Y2NiGe2 (C2/m)

This crystal was derived from Y2NiSi2 (C2/m) by replacing Si by Ge.

GPAW relaxed the cell in PBEsol, with GPAW's PBE PAW data sets, plane waves to 600 eV, Gaussian smearing of 0.1 eV. That geometry also served for the hybrid HSE06 (VASP). A copy was also relaxed with the machine-learned potential PET-OMat-S.

Computing times, on virtual CPUs of a shared AMD EPYC server
Method | k-points | One run
PBEsol (GPAW) | 8×8×4 | 3.8 min on 8 CPUs
r2SCAN (VASP) | 8×8×4 | not given
OFR2 (VASP) | 8×8×4 | not given
HSE06 (VASP) | 8×8×4 | not given
PET-OMat-S | n/a | under 1 s on 1 CPU
One run is the wall time to compute the 10-atom cell from scratch, at fixed geometry with those k-points, plus any analysis of its bands, orbitals and charges, which differs between methods. HSE06 (VASP) takes its exact exchange from every second k-point along each axis.

The properties listed below are for a state with no moment on Ni. HSE06 tends to make a metal's bands too wide and its moments too large, so a GGA is often nearer to measurement. The density of states is a broadened average over interpolated bands, and can be 20% or more from the value at the Fermi level itself. The k-mesh alone can make changes of about 3% in the density of states, so its trend here is hardly resolved.

The crystal is monoclinic (C2/m). Its primitive cell in fractional coordinates:
a, b, c = 5.555, 5.555, 10.103 Å; α, β, γ = 115.66°, 115.66°, 44.11°
Ge 0.3449 0.3449 0.4364
Ge 0.6551 0.6551 0.5636
Ge 0.4835 0.4835 0.122
Ge 0.5165 0.5165 0.878
Ni 0.2778 0.2778 0.6516
Ni 0.7222 0.7222 0.3484
Y 0.0071 0.0071 0.3322
Y 0.9929 0.9929 0.6678
Y 0.1874 0.1874 0.1095
Y 0.8126 0.8126 0.8905

Method | Formation energy (eV/atom) | Volume per atom (Å³) | Bulk modulus (GPa) | Density of states within 0.4 eV of E_F (states/eV per atom)
PBEsol | −0.901 | 19.18 | n/a | 0.65
HSE06 | n/a | n/a | n/a | 0.49
PET-OMat-S | −0.847 | 19.94 | 90 | n/a

It has no band gap in PBEsol, and the states at the Fermi level are mainly Y d and Ni d. It has none in HSE06 either.

At 0 K, PET-OMat-S finds no imaginary vibration in a supercell of 40 atoms.